Hf4ZnGaN2 (P-6m2)

The starting structure is a calculated one from the Open Quantum Materials Database.

How was it computed?
We optimised the atoms and lattice with plane-wave r2SCAN in VASP, keeping the symmetry. For comparison we relaxed it with the machine-learned potential PET-OMAD-S.

Computing times, on virtual CPUs of a shared Intel Xeon server
Method | k-points | One run
r2SCAN (VASP) | 14×14×3 | 5 min on 2 CPUs
PET-OMAD-S | n/a | under 1 s on 1 CPU
One run is the wall time to compute the 8-atom cell from scratch, at fixed geometry with those k-points, plus any analysis of its bands, orbitals and charges, which differs between methods.

The density of states is a broadened average over interpolated bands, and can be 20% or more from the value at the Fermi level itself. The k-mesh alone can make changes of about 3% in the density of states, so its trend here is hardly resolved.

Where are the atoms?
data_Hf4ZnGaN2
_symmetry_space_group_name_H-M 'P-6m2'
_symmetry_Int_Tables_number 187
_cell_length_a 3.207
_cell_length_b 3.207
_cell_length_c 13.78
_cell_angle_alpha 90
_cell_angle_beta 90
_cell_angle_gamma 120
loop_
_atom_site_label
_atom_site_fract_x
_atom_site_fract_y
_atom_site_fract_z
N1 0.3333 0.6667 0.2491
Zn1 0.6667 0.3333 0
Ga1 0 0 0.5
Hf1 0.6667 0.3333 0.3406
Hf2 0 0 0.1599

What is known of its stability?
At 0 K, PET-OMAD-S finds no imaginary vibration in a supercell of 32 atoms.

What does the calculation predict?
Property | r2SCAN | PET-OMAD-S
Formation energy (eV/atom) | −1.186 | −1.143
Volume per atom (Å³) | 15.35 | 15.14
Bulk modulus (GPa) | n/a | 150
Density of states at E_F (states/eV per atom) | 0.29 | n/a

It has no band gap in r2SCAN, and the states at the Fermi level are mainly Hf d.